Ba2Mn2Rh2As3P (C2)

This crystal was derived from BaMnRhP2 (I-4m2) by replacing 75% of the P by As in an ordered pattern.

How was it computed?
We optimised the atoms and lattice with plane-wave PBEsol in VASP, keeping the symmetry. We then ran r2SCAN (VASP) on the result. For comparison we relaxed it with the machine-learned potential PET-OMat-S.

Computing times, on virtual CPUs of a shared Intel Xeon server
Method | k-points | One run
PBEsol (VASP) | 7×6×7 | not given
r2SCAN (VASP) | 7×6×7 | not given
PET-OMat-S | n/a | under 1 s on 1 CPU
PBEsol+DMFT (w2dynamics) | 6×6×6 | 22 min on 8 CPUs
One run is the wall time to compute the 10-atom cell from scratch, at fixed geometry with those k-points, plus any analysis of its bands, orbitals and charges, which differs between methods. DMFT's k-points and times are for primitive cells, which can have fewer atoms, and one run covers its bands and all the iterations of its loop.

The properties listed below are for a state with no moment on Mn. The formation energy's elemental references include antiferromagnetic fcc Mn and orthorhombic P. The density of states is a broadened average over interpolated bands, and can be 20% or more from the value at the Fermi level itself.

Where are the atoms?
The crystal is monoclinic (C2). Its primitive cell in POSCAR format:
Ba2Mn2Rh2As3P
1.0
4.0175 3.9992 0
4.0214 -4.0032 0
-2.0087 -1.9996 -6.1287
As P Mn Rh Ba
3 1 2 2 2
Direct
0.1477 0.5 0.2954
0.6489 0 0.2978
0.3531 0 0.7061
0.8422 0.5 0.6843
0.5063 0.7458 0.5046
0.9983 0.2542 0.5046
0.0002 0.7461 0.5069
0.5067 0.2539 0.5069
0.9988 0 0.9975
0.4979 0.5 0.9958

What does the calculation predict?
Property | Method and value
Formation energy (eV/atom) | PBEsol gives −0.770, PET-OMat-S gives −0.758
Volume per atom (Å³) | PBEsol gives 19.71, PET-OMat-S gives 21.11
Bulk modulus (GPa) | PET-OMat-S gives 47
Density of states within 0.4 eV of E_F (states/eV per atom) | PBEsol gives 0.69, r2SCAN gives 0.63

It has no band gap in PBEsol, and the states at the Fermi level are mainly Mn d. Dynamical mean-field theory (PBEsol+DMFT in w2dynamics; U = 6 eV and J = 0.76 eV on Mn d; U = 4.5 eV and J = 0.67 eV on Rh d; a static U of 2 eV on As p and 2 eV on P p) describes the paramagnet at 600 K. Such results depend on U and J, and some true Mott insulators stay metals. The paramagnet is a metal whose quasiparticles are damped, so its mass enhancement is rough. It has a mass enhancement of 2.1 and unscreened d moments of up to 1.2 μB.

What is known of its stability?
At 0 K, PET-OMat-S finds no imaginary vibration in a supercell of 80 atoms. Its PBEsol energy of mixing from BaMnRhP2 and BaMnRhAs2 in the I-4m2 structure is +10 meV/atom.